Relaxed structures from a DFT study of interstitial Ni in AlAs (F-43m)

They can include metastable forms and reference structures, such as a clean host or a free molecule. Learned potentials proposed many of the starting structures, and made any amorphous part.

A periodic cell (Al27As27Ni, charge +2, atomic moments summing to 1.6 μB), relaxed in r2SCAN:
55
Lattice="-8.5181 0 8.5181 0 8.5181 8.5181 -8.5181 8.5181 0" pbc="T T T"
Al -0.013 2.797 2.806
Al -2.857 5.655 2.844
Al -5.708 8.506 2.811
As -4.27 4.239 4.252
As -7.1 7.083 4.255
As -9.952 9.921 4.255
Al -8.524 8.502 5.646
Al -2.857 2.821 5.664
Al -5.68 5.656 5.662
Al -0.015 5.691 5.694
Al -2.827 8.507 5.692
Al -5.752 11.281 5.747
Al -11.29 5.72 5.753
As -7.103 4.248 7.083
As -9.909 7.121 7.129
As -4.273 7.084 7.082
As -12.784 9.918 7.085
As -7.143 9.892 7.12
As -9.953 12.752 7.084
Al -5.714 2.798 8.504
Al -8.536 5.627 8.503
Al -2.826 5.693 8.501
Al -11.393 8.499 8.515
Al -5.665 8.509 8.5
Al -2.824 11.314 8.524
Al -8.527 11.361 8.51
Al -5.708 14.199 8.526
Al -8.526 17.012 8.512
As -9.952 4.248 9.939
As -12.783 7.08 9.94
As -7.166 7.132 9.87
As -15.634 9.913 9.92
As -9.916 9.889 9.893
As -4.274 9.918 9.937
As -7.103 12.749 9.94
As -9.939 15.602 9.925
As -12.785 12.759 9.96
Al -5.786 5.752 11.252
Al -11.291 11.275 11.281
Al -8.518 14.202 11.331
Al -11.344 17.012 11.326
Al -8.537 8.506 11.373
Al -5.682 11.336 11.361
Ni -12.823 12.827 12.715
As -9.953 7.081 12.767
As -7.106 9.916 12.768
As -12.788 9.968 12.768
As -15.594 12.758 12.768
As -9.971 12.757 12.769
As -12.787 15.547 12.767
Al -8.522 11.313 14.215
Al -14.232 17.009 14.213
As -9.938 9.912 15.622
As -12.785 12.756 15.593
As -15.63 15.599 15.622

A periodic cell (Al27As27Ni, charge +4), relaxed in r2SCAN:
55
Lattice="-8.5181 0 8.5181 0 8.5181 8.5181 -8.5181 8.5181 0" pbc="T T T"
Al -2.832 2.855 0.028
Al -0.094 0.103 0.062
Al -5.661 5.681 0.099
Al -2.78 0.099 2.759
Al -0.052 2.827 2.782
Al -5.678 2.846 2.877
Al -8.488 5.686 2.866
Al -2.856 5.675 2.872
Al -5.672 8.496 2.866
As -4.265 4.25 4.277
As -7.082 7.082 4.273
As -9.919 9.933 4.306
Al -5.688 0.036 5.673
Al -2.864 2.844 5.68
Al -8.497 2.851 5.688
Al -11.259 5.682 5.695
Al -5.679 5.672 5.689
Al -0.088 5.681 5.659
Al -8.488 8.496 5.687
Al -2.864 8.502 5.683
Al -5.674 11.261 5.684
As -7.092 4.25 7.1
As -9.919 7.105 7.122
As -4.271 7.086 7.095
As -12.764 9.896 7.114
As -7.11 9.915 7.12
As -9.942 12.749 7.117
Al -5.683 2.84 8.492
Al -8.499 5.676 8.507
Al -2.867 5.682 8.494
Al -11.334 8.52 8.542
Al -5.682 8.5 8.505
Al -8.51 11.358 8.527
As -9.948 4.292 9.934
As -7.122 7.11 9.934
As -9.937 9.948 9.938
As -4.303 9.949 9.922
As -12.767 12.744 9.931
As -9.939 15.564 9.942
As -12.75 7.101 9.957
As -15.577 9.929 9.954
As -7.101 12.748 9.958
Al -5.698 5.683 11.262
Al -8.54 8.531 11.345
Al -11.351 11.36 11.363
As -9.948 7.11 12.766
As -12.758 9.915 12.761
As -7.115 9.91 12.772
As -15.563 12.764 12.833
As -9.918 12.752 12.766
As -12.736 15.553 12.761
Ni -14.249 14.383 14.166
As -12.835 12.801 15.549
As -9.971 9.958 15.58
As -15.64 15.558 15.673

A periodic cell (Al27As27Ni, charge +4, atomic moments summing to 2.6 μB), relaxed in r2SCAN:
55
Lattice="-8.5181 0 8.5181 0 8.5181 8.5181 -8.5181 8.5181 0" pbc="T T T"
Al -0.074 0.073 0.058
Al -2.804 2.849 0.054
Al -5.693 5.67 0.143
Al -2.805 0.082 2.778
Al -0.081 2.808 2.778
Al -5.691 2.849 2.877
Al -8.521 5.681 2.871
Al -2.869 5.695 2.886
Al -5.701 8.535 2.875
As -4.281 4.261 4.291
As -7.117 7.098 4.273
As -9.944 9.944 4.286
Al -5.691 0.066 5.695
Al -2.865 2.844 5.682
Al -8.509 2.851 5.698
Al -11.257 5.678 5.697
Al -5.692 5.713 5.696
Al -0.115 5.692 5.704
Al -8.517 8.534 5.687
Al -2.869 8.55 5.699
Al -5.687 11.334 5.701
As -7.097 4.265 7.106
As -9.926 7.114 7.127
As -4.269 7.111 7.111
As -12.765 9.93 7.138
As -7.121 9.951 7.11
As -9.96 12.754 7.135
Al -5.697 2.847 8.516
Al -8.499 5.701 8.518
Al -2.866 5.688 8.508
Al -5.683 8.551 8.508
Al -8.539 11.353 8.549
Al -11.355 8.518 8.555
As -7.106 7.132 9.935
As -4.289 9.972 9.936
As -12.762 12.758 9.935
As -9.946 4.324 9.955
As -12.782 7.113 9.986
As -15.61 9.944 9.955
As -9.953 9.929 9.957
As -7.135 12.749 9.979
As -9.949 15.589 9.95
Al -5.67 5.696 11.258
Al -8.54 8.534 11.361
Al -11.358 11.358 11.366
As -9.964 7.126 12.792
As -7.12 9.928 12.785
As -12.791 9.952 12.786
As -15.646 12.794 12.762
As -9.933 12.753 12.779
As -12.752 15.582 12.792
Ni -14.271 14.222 14.118
As -9.958 9.964 15.615
As -12.803 12.819 15.636
As -15.616 15.568 15.66

A periodic cell (Al27As27Ni), relaxed in r2SCAN:
55
Lattice="-8.5181 0 8.5181 0 8.5181 8.5181 -8.5181 8.5181 0" pbc="T T T"
Al -5.668 5.677 0.023
Al -5.661 2.824 2.838
Al -8.495 5.662 2.848
Al -2.834 5.661 2.842
Al -8.513 11.298 2.799
Al -5.667 8.503 2.856
As -4.254 4.247 4.262
As -7.096 7.094 4.272
As -9.929 9.911 4.25
Al -5.679 0.017 5.675
Al -8.511 2.848 5.674
Al -11.341 5.679 5.677
Al -5.676 5.669 5.683
Al -0.022 5.681 5.671
Al -8.512 8.517 5.696
Al -2.856 8.511 5.673
Al -11.348 11.341 5.666
As -7.103 4.265 7.107
As -9.946 7.108 7.11
As -4.269 7.098 7.103
As -12.77 9.939 7.097
As -7.1 9.957 7.105
As -9.939 12.766 7.09
Al -5.671 2.842 8.508
Al -8.524 5.686 8.526
Al -2.846 5.664 8.5
Al -11.358 8.529 8.533
Al -5.691 8.521 8.52
Al -2.794 11.302 8.52
Al -8.527 11.361 8.53
As -9.93 4.242 9.938
As -7.107 7.107 9.947
As -15.587 9.907 9.919
As -4.243 9.914 9.939
As -12.782 12.782 9.926
As -7.086 12.763 9.944
As -9.905 15.574 9.909
As -12.764 7.097 9.951
As -9.955 9.958 9.957
Al -5.677 5.675 11.341
Al -11.306 17.005 11.313
Al -8.53 8.528 11.359
Al -11.38 11.384 11.378
As -15.688 12.773 12.744
As -9.95 7.104 12.771
As -12.784 9.937 12.784
As -7.101 9.944 12.773
As -9.928 12.785 12.78
As -12.772 15.677 12.762
Ni -13.742 13.735 13.751
Al -14.193 11.359 14.195
As -9.914 9.909 15.593
As -15.592 15.591 15.596
As -12.742 12.768 15.689
Al -17.012 17.011 17.016

A periodic cell (Al27As27Ni, charge -2), relaxed in r2SCAN:
55
Lattice="-8.5181 0 8.5181 0 8.5181 8.5181 -8.5181 8.5181 0" pbc="T T T"
Al -5.68 5.685 0.043
Al -8.471 5.657 2.813
Al -5.659 8.479 2.826
As -4.245 4.244 4.25
As -7.091 7.089 4.25
As -9.919 9.921 4.25
Al -5.672 0.025 5.672
Al -5.669 5.665 5.675
Al -0.041 5.685 5.68
Al -8.513 8.494 5.7
Al -2.827 8.485 5.662
Al -11.345 11.336 5.683
As -7.094 4.244 7.098
As -9.96 7.074 7.081
As -4.247 7.093 7.098
As -12.752 9.909 7.105
As -7.1 9.936 7.104
As -9.914 12.751 7.098
Al -8.505 5.692 8.511
Al -17.027 8.515 8.511
Al -5.696 8.494 8.521
Al -14.166 11.337 8.491
Al -11.327 14.175 8.477
Al -11.253 8.562 8.562
Al -8.565 11.259 8.567
As -12.739 12.765 9.809
As -9.922 4.25 9.927
As -12.744 7.113 9.918
As -15.595 9.936 9.937
As -4.245 9.92 9.924
As -7.096 12.75 9.917
As -9.922 15.603 9.926
As -7.075 7.071 9.969
As -10.031 10.037 10.03
Al -11.346 5.68 11.349
Al -8.562 8.563 11.255
Al -5.678 11.337 11.349
Al -14.115 14.119 11.309
Al -17.01 11.359 11.367
Al -11.351 17.012 11.357
Al -12.038 12.03 12.039
As -9.918 7.117 12.748
As -9.812 12.774 12.745
As -12.794 9.819 12.791
As -7.106 9.912 12.753
As -15.69 12.806 12.815
As -12.789 15.69 12.792
Ni -13.384 13.35 13.39
Al -11.307 14.124 14.125
Al -14.158 11.291 14.162
Al -8.49 11.341 14.169
As -9.935 9.938 15.597
As -15.612 15.616 15.612
As -12.812 12.806 15.694
Al -11.362 11.36 17.016

A periodic cell (Al27As27Ni, charge -1, atomic moments summing to 0.2 μB), relaxed in r2SCAN:
55
Lattice="-8.5181 0 8.5181 0 8.5181 8.5181 -8.5181 8.5181 0" pbc="T T T"
Al -5.688 5.675 0.04
Al -8.512 5.673 2.848
Al -2.843 5.682 2.84
Al -5.674 8.512 2.841
As -4.255 4.255 4.253
As -7.097 7.106 4.262
As -9.934 9.942 4.255
Al -5.672 5.676 5.672
Al -0.038 5.675 5.694
Al -14.199 8.52 5.686
Al -8.516 8.516 5.684
Al -2.84 8.509 5.672
Al -11.363 11.347 5.682
As -7.093 4.257 7.095
As -9.942 7.08 7.08
As -4.26 7.103 7.094
As -12.781 9.935 7.106
As -7.08 9.948 7.084
As -9.948 12.774 7.117
Al -8.509 5.675 8.517
Al -2.845 5.675 8.516
Al -11.353 8.506 8.508
Al -5.678 8.512 8.518
Al -14.188 11.348 8.516
Al -8.512 11.334 8.517
Al -2.839 11.355 8.517
Al -8.527 17.021 8.534
As -9.936 4.26 9.936
As -12.776 7.116 9.939
As -7.073 7.079 9.95
As -15.622 9.948 9.946
As -9.929 9.921 9.932
As -4.253 9.94 9.931
As -12.752 12.761 9.908
As -7.114 12.774 9.952
As -9.949 15.617 9.953
Al -14.144 14.145 11.349
Al -8.504 8.504 11.357
Al -5.679 11.342 11.36
Al -17.032 11.361 11.362
Al -11.36 11.352 11.363
Al -11.364 17.033 11.363
As -9.939 7.11 12.776
As -12.763 9.916 12.764
As -7.104 9.934 12.784
As -15.699 12.8 12.793
As -9.905 12.76 12.758
As -12.782 15.71 12.783
Ni -13.602 13.626 13.616
Al -8.511 11.344 14.193
Al -14.145 11.351 14.154
Al -11.343 14.145 14.153
As -9.942 9.941 15.623
As -15.628 15.617 15.632
As -12.786 12.798 15.705

A periodic cell (Al27As27Ni, charge +1, atomic moments summing to 0.8 μB), relaxed in r2SCAN:
55
Lattice="-8.5181 0 8.5181 0 8.5181 8.5181 -8.5181 8.5181 0" pbc="T T T"
Al -2.78 2.79 0.014
Al -5.698 5.703 0.049
Al -2.773 0.01 2.772
Al -5.669 2.841 2.843
Al -8.504 5.666 2.848
Al -2.842 5.673 2.847
Al -5.676 8.497 2.846
As -4.254 4.256 4.258
As -7.093 7.087 4.263
As -9.927 9.931 4.263
Al -11.299 5.692 5.644
Al -5.691 0.051 5.695
Al -8.506 2.838 5.68
Al -2.837 2.841 5.672
Al -5.675 5.667 5.679
Al -0.046 5.702 5.702
Al -8.51 8.499 5.675
Al -2.845 8.498 5.681
Al -5.672 11.269 5.662
As -7.094 4.255 7.098
As -9.938 7.099 7.113
As -4.261 7.087 7.099
As -12.762 9.95 7.104
As -7.109 9.921 7.113
As -9.943 12.768 7.104
Al -5.676 2.837 8.51
Al -8.508 5.669 8.512
Al -2.845 5.667 8.509
Al -11.356 8.524 8.524
Al -5.673 8.5 8.516
Al -8.518 11.359 8.522
As -9.935 4.266 9.937
As -12.763 7.105 9.947
As -7.109 7.1 9.941
As -15.595 9.918 9.926
As -9.932 9.94 9.934
As -4.26 9.933 9.931
As -12.773 12.765 9.933
As -7.099 12.767 9.946
As -9.916 15.584 9.92
Al -8.526 2.792 11.297
Al -5.651 5.689 11.309
Al -8.522 8.524 11.36
Al -11.354 11.349 11.354
As -9.944 7.107 12.768
As -12.762 9.912 12.763
As -7.101 9.949 12.767
As -15.684 12.76 12.804
As -9.927 12.761 12.771
As -12.769 15.687 12.778
Ni -13.753 13.732 13.766
As -9.923 9.919 15.598
As -15.605 15.616 15.608
As -12.798 12.763 15.686
Al -17.029 17.028 17.032

A periodic cell (Al27As27Ni, charge +3, atomic moments summing to 1 μB), relaxed in r2SCAN:
55
Lattice="-8.5181 0 8.5181 0 8.5181 8.5181 -8.5181 8.5181 0" pbc="T T T"
Al -0.072 0.096 0.05
Al -2.826 2.846 0.021
Al -5.695 5.683 0.095
Al -2.795 0.094 2.775
Al -0.052 2.839 2.791
Al -5.679 2.841 2.864
Al -8.505 5.687 2.856
Al -2.852 5.676 2.863
Al -5.681 8.506 2.857
As -4.262 4.243 4.271
As -7.091 7.084 4.269
As -9.925 9.939 4.285
Al -5.682 0.038 5.681
Al -8.501 2.842 5.683
Al -2.856 2.84 5.685
Al -11.268 5.68 5.667
Al -5.678 5.671 5.685
Al -0.081 5.678 5.703
Al -8.502 8.505 5.681
Al -2.851 8.503 5.686
Al -5.673 11.292 5.688
As -7.093 4.243 7.099
As -9.925 7.097 7.114
As -4.264 7.083 7.099
As -12.773 9.907 7.107
As -7.104 9.919 7.112
As -9.954 12.742 7.121
Al -5.677 2.84 8.504
Al -8.502 5.676 8.509
Al -2.85 5.685 8.509
Al -11.348 8.518 8.53
Al -5.677 8.503 8.512
Al -8.519 11.35 8.53
As -9.951 4.284 9.929
As -7.107 7.094 9.937
As -9.937 9.926 9.941
As -4.287 9.948 9.92
As -12.758 12.742 9.922
As -9.939 15.594 9.942
As -12.763 7.097 9.956
As -15.597 9.94 9.955
As -7.113 12.743 9.965
Al -5.659 5.678 11.275
Al -8.526 8.519 11.354
Al -11.35 11.349 11.358
As -9.94 7.094 12.775
As -12.766 9.919 12.773
As -7.103 9.91 12.777
As -9.915 12.744 12.763
As -15.596 12.768 12.801
As -12.727 15.586 12.753
Ni -14.263 14.367 14.144
As -9.962 9.95 15.593
As -12.801 12.807 15.597
As -15.646 15.591 15.676

A periodic cell (Al27As27Ni, charge +3, atomic moments summing to 2.2 μB), relaxed in r2SCAN:
55
Lattice="-8.5181 0 8.5181 0 8.5181 8.5181 -8.5181 8.5181 0" pbc="T T T"
Al -0.012 2.803 2.81
Al -2.856 5.668 2.841
Al -5.707 8.514 2.813
As -4.269 4.228 4.252
As -7.1 7.077 4.252
As -9.951 9.913 4.253
Al -8.525 8.505 5.647
Al -2.854 2.825 5.667
Al -5.681 5.668 5.664
Al -0.015 5.69 5.695
Al -2.829 8.514 5.691
Al -11.288 5.735 5.752
Al -5.762 11.278 5.751
As -7.102 4.24 7.086
As -9.907 7.117 7.132
As -4.27 7.078 7.083
As -12.786 9.912 7.087
As -7.144 9.883 7.122
As -9.951 12.747 7.086
Al -5.71 2.803 8.509
Al -8.534 5.635 8.505
Al -2.825 5.69 8.505
Al -11.394 8.504 8.513
Al -5.665 8.51 8.502
Al -0.009 8.504 8.511
Al -2.827 11.321 8.517
Al -8.528 11.365 8.51
Al -5.711 14.204 8.519
As -9.952 4.24 9.938
As -12.786 7.076 9.94
As -7.163 7.126 9.873
As -15.635 9.911 9.921
As -9.916 9.881 9.892
As -4.271 9.912 9.934
As -7.105 12.746 9.935
As -9.937 15.598 9.921
As -12.786 12.757 9.967
Al -5.782 5.755 11.257
Al -11.287 11.276 11.274
Al -8.521 14.206 11.328
Al -11.344 17.016 11.325
Al -8.535 8.509 11.372
Al -5.685 11.343 11.355
Ni -12.816 12.803 12.732
As -9.954 7.078 12.769
As -7.107 9.911 12.768
As -12.787 9.969 12.769
As -15.591 12.757 12.77
As -9.978 12.755 12.768
As -12.788 15.548 12.768
Al -8.523 11.321 14.211
Al -14.232 17.015 14.213
As -9.938 9.912 15.619
As -12.787 12.755 15.58
As -15.635 15.597 15.621

A periodic cell (Al27As27Ni, charge +2, atomic moments summing to 1.5 μB), relaxed in r2SCAN:
55
Lattice="-8.5181 0 8.5181 0 8.5181 8.5181 -8.5181 8.5181 0" pbc="T T T"
Al -2.803 2.804 0.019
Al -8.488 8.484 0.027
Al -5.567 2.803 2.837
Al -2.8 5.622 2.841
Al -11.311 8.482 2.848
Al -5.666 8.487 2.846
Al -8.49 11.312 2.845
Al -8.487 5.69 2.851
As -4.218 4.228 4.282
As -7.059 7.052 4.277
As -9.904 9.897 4.262
Al -5.639 5.643 5.694
Al -11.407 5.73 5.725
Al -14.16 8.48 5.699
Al -8.492 8.484 5.669
Al -2.812 8.472 5.689
Al -11.312 11.314 5.674
Al -5.665 11.323 5.671
Al -8.491 14.139 5.672
Al -8.505 2.807 5.773
As -7.054 4.231 7.117
As -9.894 7.067 7.114
As -4.226 7.061 7.104
As -12.768 9.933 7.088
As -7.054 9.877 7.09
As -9.919 12.745 7.103
Al -8.478 11.313 8.446
Al -8.495 5.624 8.537
Al -14.137 5.724 8.456
Al -11.395 8.468 8.463
Al -5.644 8.469 8.52
Al -14.18 11.318 8.543
Al -11.333 14.164 8.518
As -9.907 4.212 9.947
As -7.065 7.051 9.934
As -15.59 9.899 9.949
As -4.214 9.874 9.933
As -12.748 12.746 9.935
As -7.026 12.725 9.927
As -9.912 15.566 9.942
As -12.745 7.065 9.964
As -9.901 9.888 9.95
Ni -8.58 11.487 11.294
Al -8.492 8.412 11.365
Al -11.402 11.32 11.378
Al -14.184 14.14 11.361
As -9.92 7.046 12.791
As -12.761 9.881 12.798
As -7.099 9.937 12.759
As -15.595 12.732 12.777
As -9.932 12.737 12.836
As -12.778 15.597 12.751
As -9.924 9.876 15.644
As -12.754 12.726 15.623
As -15.621 15.596 15.6

A periodic cell (Al27As27Ni, charge +2, atomic moments summing to 1.4 μB), relaxed in r2SCAN:
55
Lattice="-8.5181 0 8.5181 0 8.5181 8.5181 -8.5181 8.5181 0" pbc="T T T"
As -4.286 4.252 4.23
As -7.106 7.081 4.238
As -9.961 9.92 4.173
Al -2.843 2.916 5.68
Al -5.676 5.683 5.676
Al -0.019 5.683 5.667
Al -8.445 8.525 5.682
Al -2.842 8.509 5.672
Ni -10.947 8.914 6.05
As -7.099 4.249 7.077
As -9.958 7.022 7.081
As -4.265 7.096 7.084
As -12.847 9.907 7.072
As -7.096 9.946 7.107
As -9.937 12.78 7.104
Al -2.85 5.689 8.502
Al -5.672 8.512 8.501
Al -8.521 11.363 8.517
Al -5.699 14.193 8.495
Al -5.697 2.898 8.576
Al -8.45 5.653 8.576
Al -11.355 8.519 8.586
As -9.95 4.251 9.929
As -12.797 7.073 9.93
As -7.085 7.118 9.947
As -15.615 9.914 9.932
As -9.93 9.94 9.937
As -4.282 9.954 9.91
As -12.753 12.783 9.948
As -7.113 12.791 9.928
As -9.945 15.614 9.912
Al -8.449 2.902 11.329
Al -5.685 5.67 11.345
Al -2.888 8.495 11.276
Al -5.707 11.355 11.331
Al -8.543 14.199 11.337
Al -11.354 5.677 11.356
Al -14.186 8.521 11.362
Al -8.534 8.508 11.36
Al -11.36 11.34 11.363
As -9.949 7.091 12.768
As -12.776 9.928 12.776
As -7.123 9.947 12.754
As -15.601 12.785 12.799
As -9.938 12.766 12.76
As -12.785 15.626 12.77
Al -5.762 8.487 14.153
Al -14.185 11.343 14.191
Al -8.538 11.346 14.19
Al -11.398 14.142 14.151
As -9.95 9.935 15.601
As -12.789 12.769 15.615
As -15.648 15.607 15.614
Al -8.541 8.525 17.015
Al -11.359 11.348 17.014

A periodic cell (Al27As27Ni, charge +1, atomic moments summing to 0.8 μB), relaxed in r2SCAN:
55
Lattice="-8.5181 0 8.5181 0 8.5181 8.5181 -8.5181 8.5181 0" pbc="T T T"
Al -0.056 0.073 0.041
Al -2.853 2.85 0.02
Al -5.669 5.674 0.079
Al -2.832 0.075 2.816
Al -0.059 2.828 2.812
Al -5.691 2.853 2.874
Al -8.52 5.691 2.87
Al -2.857 5.682 2.874
Al -5.69 8.516 2.873
As -4.27 4.265 4.287
As -7.102 7.103 4.287
As -9.943 9.95 4.295
Al -5.687 0.04 5.698
Al -8.517 2.852 5.7
Al -2.854 2.851 5.703
Al -11.31 5.673 5.722
Al -5.687 5.679 5.704
Al -0.058 5.727 5.712
Al -8.516 8.516 5.7
Al -2.859 8.514 5.701
Al -5.663 11.31 5.727
As -7.102 4.263 7.123
As -9.931 7.116 7.134
As -4.273 7.103 7.121
As -12.776 9.938 7.129
As -7.115 9.938 7.131
As -9.943 12.775 7.125
Al -8.517 5.682 8.533
Al -2.853 5.688 8.533
Al -5.691 8.516 8.532
Al -14.202 11.365 8.535
Al -8.521 11.365 8.549
Al -11.357 8.524 8.55
As -9.961 4.284 9.948
As -4.291 9.962 9.945
As -12.773 7.116 9.976
As -7.12 7.118 9.951
As -15.614 9.949 9.964
As -9.947 9.955 9.96
As -12.78 12.774 9.961
As -7.111 12.782 9.974
As -9.951 15.62 9.959
Al -5.672 5.725 11.329
Al -8.53 8.535 11.376
Al -11.36 11.362 11.386
As -9.956 7.122 12.786
As -12.776 9.937 12.794
As -7.109 9.944 12.8
As -15.617 12.709 12.808
As -9.934 12.781 12.796
As -12.717 15.618 12.8
Ni -14.603 14.536 13.832
As -9.964 9.961 15.617
As -12.8 12.806 15.627
As -15.625 15.621 15.712

A periodic cell (Al27As27Ni, charge +1, atomic moments summing to 0.9 μB), relaxed in r2SCAN:
55
Lattice="-8.5181 0 8.5181 0 8.5181 8.5181 -8.5181 8.5181 0" pbc="T T T"
Al -2.826 5.662 2.86
Al -8.517 11.342 2.855
As -7.063 7.084 4.205
As -4.253 4.234 4.263
As -9.941 9.909 4.259
Al -5.647 5.674 5.68
Al -8.517 8.516 5.685
Al -2.822 8.484 5.692
Al -11.345 11.342 5.684
Al -5.68 11.339 5.691
Al -8.507 14.168 5.689
Ni -8.416 5.861 5.791
As -7.103 4.211 7.1
As -9.989 7.087 7.147
As -4.252 7.083 7.113
As -12.781 9.932 7.094
As -7.092 9.905 7.104
As -9.928 12.753 7.102
Al -5.668 8.5 8.531
Al -8.508 11.338 8.514
Al -2.834 11.33 8.532
Al -11.346 14.169 8.514
Al -5.672 14.176 8.522
Al -8.506 16.998 8.522
Al -8.519 5.674 8.563
Al -11.386 8.584 8.582
Al -14.159 11.328 8.564
As -12.767 7.077 9.95
As -15.626 9.929 9.939
As -4.253 9.919 9.946
As -7.081 12.744 9.934
As -9.942 15.597 9.936
As -9.94 4.235 9.951
As -7.083 7.086 9.951
As -9.904 9.936 9.971
As -12.759 12.772 9.959
Al -14.139 8.58 11.332
Al -8.505 14.175 11.314
Al -8.505 8.486 11.381
Al -11.345 11.347 11.37
Al -5.668 11.331 11.363
Al -14.2 14.171 11.373
Al -11.358 17.01 11.356
As -9.925 7.074 12.793
As -12.747 9.936 12.809
As -7.074 9.907 12.782
As -15.612 12.752 12.788
As -9.895 12.776 12.818
As -12.775 15.598 12.776
Al -8.511 11.274 14.208
Al -11.39 14.179 14.213
Al -14.192 17 14.21
As -9.938 9.904 15.641
As -12.775 12.746 15.633
As -15.608 15.589 15.625

A periodic cell (Al27As27Ni), relaxed in r2SCAN:
55
Lattice="-8.5181 0 8.5181 0 8.5181 8.5181 -8.5181 8.5181 0" pbc="T T T"
Al -2.832 5.649 2.834
Al -5.674 8.499 2.839
Al -8.517 11.335 2.839
As -7.079 7.054 4.249
As -4.246 4.232 4.261
As -9.929 9.903 4.259
Al -8.525 8.442 5.647
Al -5.663 5.641 5.684
Al -2.831 8.491 5.675
Al -11.353 11.318 5.679
Al -5.673 11.322 5.684
Al -8.517 14.17 5.673
As -7.09 4.228 7.098
As -9.934 7.059 7.101
As -4.258 7.079 7.093
As -12.773 9.906 7.099
As -7.166 9.905 7.069
As -9.942 12.755 7.092
Ni -5.3 10.936 8.168
Al -8.508 5.643 8.522
Al -11.354 8.484 8.516
Al -5.66 8.505 8.508
Al -14.192 11.324 8.519
Al -8.538 11.326 8.512
Al -2.843 11.319 8.509
Al -11.363 14.168 8.506
Al -5.68 14.197 8.517
Al -8.52 17.016 8.513
As -9.941 4.23 9.932
As -12.774 7.08 9.944
As -7.089 7.079 9.929
As -15.618 9.913 9.938
As -9.939 9.907 9.939
As -12.771 12.749 9.934
As -7.076 12.731 9.916
As -9.921 15.57 9.926
As -4.221 9.897 10.017
Al -8.498 14.151 11.345
Al -8.509 8.489 11.35
Al -11.362 11.319 11.355
Al -5.669 11.323 11.374
Al -14.197 14.165 11.351
Al -11.316 16.958 11.375
As -9.93 7.072 12.767
As -12.775 9.911 12.781
As -7.095 9.906 12.779
As -9.919 12.732 12.762
As -15.613 12.753 12.779
As -12.772 15.574 12.782
Al -8.508 11.319 14.201
Al -11.319 14.16 14.168
Al -14.19 17.004 14.197
As -9.936 9.915 15.613
As -12.776 12.816 15.605
As -15.624 15.6 15.612

A periodic cell (Al27As27Ni), relaxed in r2SCAN:
55
Lattice="-8.5181 0 8.5181 0 8.5181 8.5181 -8.5181 8.5181 0" pbc="T T T"
Al -5.685 5.689 0.009
Al -2.849 0.034 2.843
Al -5.683 2.869 2.84
Al -8.498 5.743 2.828
Al -0.024 2.862 2.87
Al -2.84 5.679 2.873
As -4.272 4.285 4.276
As -7.094 7.148 4.28
As -9.943 9.958 4.277
Al -5.671 0.049 5.661
Al -8.512 2.894 5.673
Al -2.84 2.869 5.688
Al -11.348 5.726 5.679
Al -5.678 5.727 5.689
Al -0.028 5.678 5.686
Al -8.511 8.549 5.699
As -7.093 4.31 7.101
As -9.929 7.134 7.111
As -4.251 7.15 7.098
As -12.778 9.977 7.108
As -7.091 9.981 7.102
As -9.945 12.801 7.12
Al -8.544 0.035 8.519
Al -11.355 2.882 8.516
Al -5.666 2.902 8.517
Al -8.511 5.714 8.533
Al -2.84 5.728 8.524
Al -11.333 8.566 8.521
Al -5.672 8.559 8.522
Al -8.509 11.383 8.532
Ni -14.753 7.97 9.069
As -9.934 4.291 9.947
As -7.092 7.141 9.944
As -15.613 10.031 9.942
As -4.255 9.983 9.94
As -12.768 12.83 9.942
As -7.099 12.802 9.945
As -9.952 15.664 9.945
As -12.709 7.141 9.959
As -9.929 9.979 9.953
Al -5.683 5.712 11.364
Al -8.516 8.546 11.366
Al -14.19 8.554 11.39
Al -11.346 11.409 11.36
As -9.938 7.126 12.784
As -12.764 9.99 12.778
As -7.103 9.982 12.776
As -15.62 12.807 12.783
As -9.925 12.838 12.77
As -12.778 15.652 12.778
Al -11.347 8.565 14.196
Al -14.187 11.399 14.201
As -15.633 15.66 15.547
As -9.929 9.994 15.612
As -12.771 12.829 15.617
